Relaxed structures: PbCdSeTe

Films of PbCdSeTe with (11-20) faces were cut to different thicknesses. Each has the bulk's composition, and bare surfaces. The in-plane lattice was held at the bulk's, and all atoms relaxed.

The (11-20) surface of PbCdSeTe (R3m), 4.4 Å film, relaxed in PBE (Quantum ESPRESSO):
8
Lattice="7.5284 -0.0002 0 -2.5265 7.1192 0 0 0 15.1814" pbc="T T F"
Te 3.545 5.754 6.201
Se 1.073 1.619 6.433
Pb -1.13 3.514 6.68
Cd 2.751 3.351 7.407
Cd 1.487 6.911 7.775
Pb -2.393 7.073 8.502
Se -0.19 5.179 8.748
Te 4.809 2.195 8.981

The (11-20) surface of PbCdSeTe (R3m), 6.5 Å film, relaxed in PBE (Quantum ESPRESSO):
12
Lattice="7.5284 -0.0002 0 -2.5265 7.1192 0 0 0 17.3629" pbc="T T F"
Te 2.688 5.279 6.029
Pb 0.08 3.685 6.175
Se 1.136 1.069 6.362
Cd 3.572 0.26 6.997
Te 4.912 2.129 8.681
Cd 2.984 4.279 8.681
Se -0.273 5.105 8.681
Pb 4.936 7.054 8.681
Cd 3.572 0.26 10.365
Se 1.136 1.069 11.001
Pb 0.08 3.685 11.188
Te 2.688 5.279 11.334

The (11-20) surface of PbCdSeTe (R3m), 8.7 Å film, relaxed in PBE (Quantum ESPRESSO):
16
Lattice="7.5284 -0.0002 0 -2.5265 7.1192 0 0 0 19.5443" pbc="T T F"
Te 3.563 5.778 5.816
Se 1.031 1.681 5.981
Pb -1.138 3.542 6.318
Cd 2.746 3.355 6.92
Cd 1.596 6.751 7.547
Pb 0.171 0.057 8.181
Se -0.226 5.15 8.464
Te 4.735 2.162 8.575
Te 3.472 5.721 10.969
Se 1.037 1.591 11.08
Pb -1.092 3.616 11.363
Cd 2.859 3.191 11.998
Cd 1.482 6.915 12.624
Pb -2.401 7.101 13.226
Se -0.232 5.241 13.563
Te 4.826 2.219 13.728
